Relaxed structures: RuPdNi2Si4

A uniaxial stress strained RuPdNi2Si4 along [010]. Positive strain is tensile. Indices refer to the conventional cell of the ordered crystal (Pm). The atoms and the rest of the lattice relaxed, so that the only stress is the imposed one.

RuPdNi2Si4 (Pm), relaxed in PBEsol (VASP):
{"group": "Pm", "cell": {"a": 5.517, "b": 3.073, "c": 6.086, "beta": 90.2}, "sites": [["Ni", "1a", 0.0055, 0, 0.1933], ["Ni", "1b", 0.4974, 0.5, 0.6983], ["Pd", "1b", 0.9929, 0.5, 0.8093], ["Ru", "1a", 0.5077, 0, 0.3111], ["Si", "1a", 0.1909, 0, 0.5583], ["Si", "1a", 0.6687, 0, 0.9382], ["Si", "1b", 0.3179, 0.5, 0.0629], ["Si", "1b", 0.8191, 0.5, 0.4286]]}

RuPdNi2Si4 (Pm), +0.75% uniaxial strain along [010], relaxed in PBEsol (VASP):
{"group": "Pm", "cell": {"a": 5.503, "b": 3.096, "c": 6.071, "beta": 90.18}, "sites": [["Ni", "1a", 0.0056, 0, 0.1934], ["Ni", "1b", 0.4974, 0.5, 0.6981], ["Pd", "1b", 0.9928, 0.5, 0.8094], ["Ru", "1a", 0.5078, 0, 0.3111], ["Si", "1a", 0.1905, 0, 0.5593], ["Si", "1a", 0.6684, 0, 0.9373], ["Si", "1b", 0.3181, 0.5, 0.0636], ["Si", "1b", 0.8194, 0.5, 0.4277]]}

RuPdNi2Si4 (Pm), +1.5% uniaxial strain along [010], relaxed in PBEsol (VASP):
{"group": "Pm", "cell": {"a": 5.488, "b": 3.119, "c": 6.057, "beta": 90.16}, "sites": [["Ni", "1a", 0.0057, 0, 0.1935], ["Ni", "1b", 0.4973, 0.5, 0.698], ["Pd", "1b", 0.9926, 0.5, 0.8094], ["Ru", "1a", 0.5079, 0, 0.3112], ["Si", "1a", 0.1902, 0, 0.5603], ["Si", "1a", 0.6682, 0, 0.9364], ["Si", "1b", 0.3184, 0.5, 0.0644], ["Si", "1b", 0.8196, 0.5, 0.4268]]}

RuPdNi2Si4 (Pm), +2.25% uniaxial strain along [010], relaxed in PBEsol (VASP):
{"group": "Pm", "cell": {"a": 5.473, "b": 3.142, "c": 6.043, "beta": 90.14}, "sites": [["Ni", "1a", 0.0059, 0, 0.1937], ["Ni", "1b", 0.4973, 0.5, 0.6978], ["Pd", "1b", 0.9925, 0.5, 0.8094], ["Ru", "1a", 0.5079, 0, 0.3112], ["Si", "1a", 0.19, 0, 0.5614], ["Si", "1a", 0.6679, 0, 0.9356], ["Si", "1b", 0.3186, 0.5, 0.0652], ["Si", "1b", 0.8198, 0.5, 0.4257]]}

RuPdNi2Si4 (Pm), +2.25% uniaxial strain along [010], other dimensions held, relaxed in PBEsol (VASP):
{"group": "Pm", "cell": {"a": 5.517, "b": 3.142, "c": 6.085, "beta": 90.2}, "sites": [["Ni", "1a", 0.0051, 0, 0.1941], ["Ni", "1b", 0.498, 0.5, 0.6985], ["Pd", "1b", 0.9934, 0.5, 0.8087], ["Ru", "1a", 0.5073, 0, 0.3109], ["Si", "1a", 0.1908, 0, 0.5605], ["Si", "1a", 0.6687, 0, 0.9364], ["Si", "1b", 0.3183, 0.5, 0.0647], ["Si", "1b", 0.8185, 0.5, 0.4262]]}
